Crystal record: Bi3SbSe6 (R3m)

This crystal was derived from Bi3SbTe6 (R3m; itself made from Bi2Te3 by substitution) by replacing Te by Se.

The geometry is from PBE+D3(BJ) (VASP, 450 eV cutoff) under symmetry constraints. Single-point runs followed with the hybrid PBE0 (VASP). Values from the machine-learned potential PET-MAD-S 1.6+D3(BJ) follow a separate relaxation.

Computing times, on virtual CPUs of a shared server
Method | k-points | One run
PBE+D3(BJ) (VASP) | 7×7×7 | 2.7 min on 8 CPUs
SCAN (VASP) | 7×7×7 | 46 min on 6 CPUs
PBE0 (VASP) | 4×4×4 | 9 min on 16 CPUs
PET-MAD-S 1.6+D3(BJ) | n/a | under 1 s on 1 CPU
One run is the wall time to compute the 10-atom cell from scratch, at fixed geometry with those k-points, plus any analysis of its bands, orbitals and charges, which differs between methods.

Spin-orbit coupling is left out of the properties listed below, though the crystal holds Bi.

{"space_group": "R3m (No. 160, hexagonal axes)", "abc_angstrom": [4.115, 4.115, 56.659], "angles": [90, 90, 120], "sites": [["Sb", "3a", 0, 0, 0.7997], ["Se", "3a", 0, 0, 0.6049], ["Se", "3a", 0, 0, 0.0004], ["Se", "3a", 0, 0, 0.8942], ["Se", "3a", 0, 0, 0.1063], ["Se", "3a", 0, 0, 0.4985], ["Se", "3a", 0, 0, 0.396], ["Bi", "3a", 0, 0, 0.7012], ["Bi", "3a", 0, 0, 0.1993], ["Bi", "3a", 0, 0, 0.2996]]}

Method | Band gap (eV) | Formation energy (eV/atom) | Volume per atom (Å³) | Bulk modulus (GPa)
PBE+D3(BJ) | 0.04 | −0.365 | 27.69 | n/a
PBE0 | 0.84 | n/a | n/a | n/a
PET-MAD-S 1.6+D3(BJ) | n/a | −0.408 | 28.33 | 35

The PBE+D3(BJ) gap is so narrow that the bands may be crossed or inverted. The tight-binding model GFN1-xTB disagrees on the volume per atom, giving 25.59 Å³.

At 0 K, local-orbital LDA in the program CP2K finds no imaginary vibration at the zone centre.